Relaxed structures: MnNbSb2

In MnNbSb2, every Sb atom was replaced by P, As or Bi. Each began in the structure of MnNbSb2, and the atoms and the lattice relaxed within its symmetry.

MnNbAs2 (P-3m1), spin-polarized, relaxed in PBE (VASP):
{"group": "P-3m1", "cell": {"a": 3.573, "c": 6.124}, "sites": [["As", "2d", "1/3", "2/3", 0.7707], ["Mn", "1a", 0, 0, 0], ["Nb", "1b", 0, 0, 0.5]]}

MnNbAs2 (P-3m1), held on the lattice of MnNbSb2, spin-polarized, relaxed in PBE (VASP):
{"group": "P-3m1", "cell": {"a": 3.96, "c": 6.268}, "sites": [["As", "2d", "1/3", "2/3", 0.7504], ["Mn", "1a", 0, 0, 0], ["Nb", "1b", 0, 0, 0.5]]}
